Orthorhombic EuCoInSn3 from first principles

The starting structure is that of LuNiSn4 (Cmmm), with Lu replaced by Eu, the Sn on one of its sites replaced by In, and Ni replaced by Co.

VASP relaxed the atoms and the lattice in PBE+U, with PBE PAW potentials (Co, In_d, Sn_d, Eu), a 520 eV cutoff, Gaussian smearing of 0.1 eV, U = 6 eV on Eu f and 6×6×6 k-points along the computed cell's own vectors. The spins are collinear and spin–orbit coupling is left out, so no moment has an orbital part. An atom's moment is the part within a sphere round it, so the atoms' moments needn't add up to the cell's. In a test, a search of spin orders like the one below ended with antiparallel spins for three in four known antiferromagnets, and with parallel ones for seven in eight ferromagnets.

Computing times, on virtual CPUs of a shared server
Method | k-points | Work | Runs | Total CPU time
PBE+U (VASP) | 6×6×6 | 1 cell of 12 atoms, relaxed | 7 | 78 h
A total includes any relaxation, mostly from another method's geometry, and further runs for band edges, spin states, other properties or references, whose cells and meshes can differ.

A machine-learned potential finds that the relaxed structure, once disturbed, distorts and gains about 21 meV per atom or more. The PBE+U formation energy is against the pure elements, each relaxed by the same method, and has no fitted corrections. In a test on known compounds, such values lay typically 0.05 eV per atom from measured enthalpies, and over 0.18 in one case of ten. It doesn't show whether the crystal is stable against other compounds.

Net spin moment of the 12-atom cell: PBE+U gives 14.25 μB
Formation energy: PBE+U gives −0.165 eV/atom
Volume: PBE+U gives 26.46 Å³ per atom

In PBE+U the state given has parallel spins, and no gap or one of under 0.1 eV. Its spins started with sizes of 2.5 μB on Co and 7 μB on Eu. The crystal was first relaxed from a start with the spin of Eu opposed to those of the 3d metals, and two other patterns of signs were then tried at that geometry. The first state is the one given. The nearest other had antiparallel spins that cancel, and lay 14 meV per atom of Eu above it. An order that wasn't tried may lie lower. The relaxation kept the symmetry of the atoms and their starting spins. Any distortions of under 0.02 Å were then averaged out.

The crystal is orthorhombic, Cmmm (No. 65), with a = 4.465 Å, b = 32.596 Å, c = 4.363 Å. These and the sites are of the conventional cell, and the computed one has 12 atoms.

Element | Site | Position | Spin moment in PBE+U (μB)
Co | 4j | 0, 0.0437, 1/2 | −0.06
In | 4j | 0, 0.2224, 1/2 | 0.01
Sn | 2c | 0, 1/2, 1/2 | 0.00
Sn | 2a | 0, 0, 0 | 0.00
Sn | 4j | 0, 0.4044, 1/2 | −0.01
Sn | 4i | 0, 0.0962, 0 | −0.01
Eu | 4i | 0, 0.3213, 0 | 6.75